Relaxed structures: BeCdHgTe3

One point defect at a time was put into BeCdHgTe3: Be vacancy; Hg vacancy; H interstitial. The perfect cell has 36 atoms. Its lattice was held, and the atoms relaxed.

A neutral Be vacancy in BeCdHgTe3 (Cm), 36-atom cell, relaxed in r2SCAN:
35
Lattice="-7.3243 -6.574 0.054 -7.3243 6.574 0.054 5.4102 0 -11.4554" pbc="T T T"
Cd -1.955 -2.113 -11.397
Cd -1.955 2.113 -11.397
Te -2.834 -4.383 -9.914
Te -2.972 0 -9.88
Te -2.834 4.383 -9.914
Be 2.058 -2.134 -9.521
Be 2.058 2.134 -9.521
Te -5.8 -2.33 -8.348
Te 1.537 0 -8.343
Te -5.8 2.33 -8.348
Hg -1.219 0 -7.738
Hg -8.456 -2.27 -7.555
Hg -8.456 2.27 -7.555
Te -1.874 -2.14 -5.918
Te -9.161 0 -5.934
Te -1.874 2.14 -5.918
Cd -4.709 -2.237 -5.768
Cd -4.709 2.237 -5.768
Cd 2.667 0 -5.746
Te -5.567 0 -4.244
Te -5.554 -4.391 -4.142
Te -5.554 4.391 -4.142
Be -0.643 -2.19 -3.8
Be -7.982 0 -3.787
Be -0.643 2.19 -3.8
Te -8.519 -2.181 -2.568
Te -1.181 0 -2.614
Te -8.519 2.181 -2.568
Hg -3.926 0 -1.932
Hg -11.248 -2.072 -1.749
Hg -11.248 2.072 -1.749
Te -4.545 -2.181 -0.221
Te -4.545 2.181 -0.221
Te -11.81 0 0.04
Cd -14.613 0 0.076

A neutral Be vacancy in BeCdHgTe3 (Cm), 36-atom cell, relaxed in PBEsol:
35
Lattice="-7.246 -6.5131 0.0514 -7.246 6.5131 0.0514 5.3491 0 -11.334" pbc="T T T"
Cd -1.947 -2.079 -11.273
Te -6.293 0 -11.25
Cd -1.947 2.079 -11.273
Te -2.805 -4.343 -9.815
Te -3.002 0 -9.765
Te -2.805 4.343 -9.815
Be 2.032 -2.116 -9.418
Be 2.032 2.116 -9.418
Te -5.725 -2.273 -8.297
Te 1.508 0 -8.258
Te -5.725 2.273 -8.297
Hg -1.226 0 -7.652
Hg -8.364 -2.244 -7.483
Hg -8.364 2.244 -7.483
Te -1.852 -2.124 -5.859
Te -9.058 0 -5.877
Te -1.852 2.124 -5.859
Cd -4.661 -2.216 -5.722
Cd 2.639 0 -5.689
Cd -4.661 2.216 -5.722
Te -5.506 0 -4.208
Te -5.492 -4.349 -4.101
Te -5.492 4.349 -4.101
Be -0.639 -2.172 -3.749
Be -7.9 0 -3.739
Be -0.639 2.172 -3.749
Te -1.156 0 -2.585
Te -8.43 -2.158 -2.544
Te -8.43 2.158 -2.544
Hg -3.882 0 -1.917
Hg -11.139 -2.054 -1.725
Hg -11.139 2.054 -1.725
Te -4.503 -2.157 -0.218
Te -4.503 2.157 -0.218
Cd -14.429 0 0.074

A neutral Hg vacancy in BeCdHgTe3 (Cm), 36-atom cell, relaxed in r2SCAN:
35
Lattice="-7.3243 -6.574 0.054 -7.3243 6.574 0.054 5.4102 0 -11.4554" pbc="T T T"
Cd -2.04 -2.092 -11.381
Cd 5.38 0 -11.437
Cd -2.04 2.092 -11.381
Te -2.842 -4.366 -9.876
Te -2.842 4.366 -9.876
Te -2.79 0 -9.684
Be 2.064 -2.11 -9.509
Be -5.191 0 -9.504
Be 2.064 2.11 -9.509
Te 1.322 0 -8.4
Te -5.808 -2.217 -8.304
Te -5.808 2.217 -8.304
Hg -1.197 -4.237 -7.522
Hg -1.197 4.237 -7.522
Te -1.788 -1.926 -5.999
Te -1.788 1.926 -5.999
Te -9.191 0 -5.918
Cd 2.596 0 -5.923
Cd -4.577 -2.191 -5.727
Cd -4.577 2.191 -5.727
Te -5.533 -4.397 -4.21
Te -5.56 0 -4.203
Te -5.533 4.397 -4.21
Be -0.642 -2.166 -3.854
Be -0.642 2.166 -3.854
Be -7.979 0 -3.788
Te -8.506 -2.194 -2.595
Te -1.172 0 -2.597
Te -8.506 2.194 -2.595
Hg -3.92 0 -1.871
Hg -11.224 -2.216 -1.827
Hg -11.224 2.216 -1.827
Te -4.596 -2.192 -0.195
Te -11.866 0 -0.156
Te -4.596 2.192 -0.195

A neutral Hg vacancy in BeCdHgTe3 (Cm), 36-atom cell, relaxed in PBEsol:
35
Lattice="-7.246 -6.5131 0.0514 -7.246 6.5131 0.0514 5.3491 0 -11.334" pbc="T T T"
Cd -2.026 -2.065 -11.26
Cd 5.327 0 -11.315
Cd -2.026 2.065 -11.26
Te -2.82 -4.324 -9.771
Te -2.82 4.324 -9.771
Te -2.74 0 -9.54
Be 2.028 -2.096 -9.397
Be -5.136 0 -9.386
Be 2.028 2.096 -9.397
Te 1.264 0 -8.31
Te -5.749 -2.195 -8.219
Te -5.749 2.195 -8.219
Hg -1.199 -4.194 -7.44
Hg -1.199 4.194 -7.44
Te -1.749 -1.861 -5.966
Te -1.749 1.861 -5.966
Te -9.094 0 -5.864
Cd 2.568 0 -5.869
Cd -4.509 -2.166 -5.672
Cd -4.509 2.166 -5.672
Te -5.473 -4.355 -4.178
Te -5.5 0 -4.164
Te -5.473 4.355 -4.178
Be -0.641 -2.145 -3.816
Be -0.641 2.145 -3.816
Be -7.902 0 -3.742
Te -8.412 -2.177 -2.575
Te -1.155 0 -2.575
Te -8.412 2.177 -2.575
Hg -3.882 0 -1.853
Hg -11.111 -2.194 -1.815
Hg -11.111 2.194 -1.815
Te -4.55 -2.173 -0.19
Te -11.729 0 -0.152
Te -4.55 2.173 -0.19

A neutral H interstitial in BeCdHgTe3 (Cm), 36-atom cell, relaxed in r2SCAN:
37
Lattice="-7.3243 -6.574 0.054 -7.3243 6.574 0.054 5.4102 0 -11.4554" pbc="T T T"
Te -2.95 0 -9.95
Te -2.807 -4.345 -9.919
Te -2.807 4.345 -9.919
Be -5.191 -4.325 -9.539
Be -5.322 0 -9.539
Be -5.191 4.325 -9.539
Te 1.88 0 -8.426
Te -5.81 -2.191 -8.325
Te -5.81 2.191 -8.325
H 0.083 0 -8.077
Hg -8.51 -2.204 -7.524
Hg -8.51 2.204 -7.524
Hg -1.65 0 -7.391
Te -9.186 0 -5.867
Te -1.982 -2.307 -5.813
Te -1.982 2.307 -5.813
Cd -4.793 -2.209 -5.689
Cd 2.66 0 -5.671
Cd -4.793 2.209 -5.689
Te -5.599 0 -4.153
Te -5.631 -4.392 -4.145
Te -5.631 4.392 -4.145
Be -0.706 -2.2 -3.769
Be -7.997 0 -3.753
Be -0.706 2.2 -3.769
Te -8.54 -2.176 -2.562
Te -1.23 0 -2.631
Te -8.54 2.176 -2.562
Hg -3.916 0 -1.86
Hg -11.247 -2.193 -1.799
Hg -11.247 2.193 -1.799
Te -4.568 -2.182 -0.19
Te -11.961 0 -0.167
Te -4.568 2.182 -0.19
Cd -7.387 -2.151 0.006
Cd -0.119 0 -0.043
Cd -7.387 2.151 0.006

A neutral H interstitial in BeCdHgTe3 (Cm), 36-atom cell, relaxed in PBEsol:
37
Lattice="-7.246 -6.5131 0.0514 -7.246 6.5131 0.0514 5.3491 0 -11.334" pbc="T T T"
Te -2.803 -4.321 -9.812
Te -2.898 0 -9.836
Te -2.803 4.321 -9.812
Be -5.168 -4.281 -9.429
Be -5.26 0 -9.421
Be -5.168 4.281 -9.429
Te 1.814 0 -8.34
Te -5.742 -2.164 -8.245
Te -5.742 2.164 -8.245
H 0.053 0 -7.975
Hg -8.421 -2.153 -7.469
Hg -8.421 2.153 -7.469
Hg -1.737 0 -7.281
Te -1.936 -2.299 -5.763
Te -9.093 0 -5.8
Te -1.936 2.299 -5.763
Cd -4.729 -2.185 -5.638
Cd 2.621 0 -5.617
Cd -4.729 2.185 -5.638
Te -5.558 -4.346 -4.107
Te -5.533 0 -4.121
Te -5.558 4.346 -4.107
Be -0.684 -2.172 -3.719
Be -7.907 0 -3.704
Be -0.684 2.172 -3.719
Te -1.21 0 -2.61
Te -8.434 -2.161 -2.547
Te -8.434 2.161 -2.547
Hg -11.124 -2.171 -1.787
Hg -3.886 0 -1.846
Hg -11.124 2.171 -1.787
Te -4.518 -2.164 -0.193
Te -11.81 0 -0.16
Te -4.518 2.164 -0.193
Cd -7.304 -2.153 0.006
Cd -0.099 0 -0.05
Cd -7.304 2.153 0.006
